Crystal record: Hg2MgZn3Se6 (Cm)

Hg2MgZn3Se6 was derived from HgZn2Se3 (Imm2; itself made from ZnSe by substitution) by replacing 25% of the Zn by Mg in an ordered pattern, then rearranging the Mg and Zn atoms into a pattern of space group Cm.

We optimised the atoms and lattice with plane-wave PBEsol in VASP, keeping the symmetry. We then ran the hybrid HSE06@PBE (GPAW) on the result.

Computing times, on virtual CPUs of a shared server
Method | k-points | One run
PBEsol (VASP) | 3×3×3 | not given
HSE06@PBE (GPAW) | 2×2×2 | 7.8 min on 8 CPUs
One run is the wall time to compute the 24-atom cell from scratch, at fixed geometry with those k-points, plus any analysis of its bands, orbitals and charges, which differs between methods.

Spin-orbit coupling is left out of the properties listed below, though the crystal holds Hg.

data_Hg2MgZn3Se6
_symmetry_space_group_name_H-M 'Cm'
_symmetry_Int_Tables_number 8
_cell_length_a 13.72
_cell_length_b 12.377
_cell_length_c 7.177
_cell_angle_alpha 90
_cell_angle_beta 99.83
_cell_angle_gamma 90
loop_
_atom_site_label
_atom_site_fract_x
_atom_site_fract_y
_atom_site_fract_z
Mg1 0.2498 0.1716 0.2451
Zn1 0.2511 0.3321 0.7466
Zn2 0.0004 0.1681 0.5014
Zn3 0.0009 0.3313 0.9941
Se1 0.3192 0.3298 0.4538
Se2 0.3197 0.177 0.9353
Se3 0.0596 0.1768 0.1966
Se4 0.069 0.3224 0.6974
Se5 0.5545 0 0.16
Se6 0.0569 0 0.665
Se7 0.803 0 0.9128
Se8 0.311 0 0.4187
Hg1 0.5066 0 0.5047
Hg2 0.9985 0 0.9995
Hg3 0.7504 0 0.25
Hg4 0.252 0 0.7499

Property | PBEsol | HSE06@PBE
Band gap (eV) | 0.49 | 1.47
Formation energy (eV/atom) | −0.588 | n/a
Volume per atom (Å³) | 25.01 | n/a

In PBEsol the gap is direct in this ordered cell; the valence edge is mainly Se p; the conduction edge is mainly Se s, Zn s and Hg s. The machine-learned potential PET-MAD-S 1.6 disagrees on the formation energy, giving −0.754 eV/atom. Local-orbital PBE in the program SIESTA disagrees on the volume per atom, giving 26.77 Å³.

At 0 K, the machine-learned potential PET-MAD-S 1.6 finds no imaginary vibration in a supercell of 48 atoms.